Computed properties of Mo2SbP (P-6m2)

Mo2SbP was built from Mo2AsP (P-6m2; itself made from TaP by substitution) by replacing As by Sb.

We optimised the atoms and lattice with plane-wave PBEsol, keeping the symmetry. For comparison we relaxed it with the machine-learned potential PET-MAD-S 1.6.

Computing times, on virtual CPUs of a shared Intel Xeon (Granite Rapids) server
Method | k-points | One run
PBEsol | 13×13×6 | 40 s on 1 CPU
r2SCAN | 13×13×6 | 25 s on 1 CPU
PET-MAD-S 1.6 | n/a | under 1 s on 1 CPU
One run is the wall time to compute the 4-atom cell from scratch, at fixed geometry with those k-points, plus any analysis of its bands, orbitals and charges, which differs between methods.

The formation energy's elemental references include orthorhombic P. The plasma energy is the unscreened one, from the bands' slopes on the Fermi surface, which was sampled on a fine grid of its own, and not on the k-mesh. It is not the plasmon's energy, which is shifted by transitions between bands. Among metals that have been measured, Drude fits to optical data mostly come within 10% of such values for simple and noble metals. They are up to about 40% lower for transition metals and their compounds, and lower still for strongly correlated ones. The mean over directions is a root mean square. The resistivity is only the part that phonons cause in a perfect, ordered crystal, by the Boltzmann equation with harmonic phonons and no thermal expansion. In tests, half of 39 compounds measured 1.2 to 2 times PBEsol's, in part from their defects. A third measured more, carbides often several times as much, and a few somewhat less. The mean over directions is the inverse of the mean conductivity, and is near a polycrystal's value.

Property | PBEsol | PET-MAD-S 1.6
Formation energy (eV/atom) | −0.253 | −0.220
Volume per atom (Å³) | 16.46 | 16.83
Resistivity from phonons at 300 K (mean over directions), in μΩ cm | 22.1 | n/a
Drude plasma energy (mean over directions), in eV | 4.96 | n/a

It has no band gap in PBEsol, and the states at the Fermi level are mainly Mo d.

At 0 K, PBEsol finds no imaginary vibration in a supercell of 72 atoms.

data_Mo2SbP
_symmetry_space_group_name_H-M 'P-6m2'
_symmetry_Int_Tables_number 187
_cell_length_a 3.307
_cell_length_b 3.307
_cell_length_c 6.952
_cell_angle_alpha 90
_cell_angle_beta 90
_cell_angle_gamma 120
loop_
_atom_site_label
_atom_site_fract_x
_atom_site_fract_y
_atom_site_fract_z
P1 0 0 0.5
Sb1 0 0 0
Mo1 0.6667 0.3333 0.2813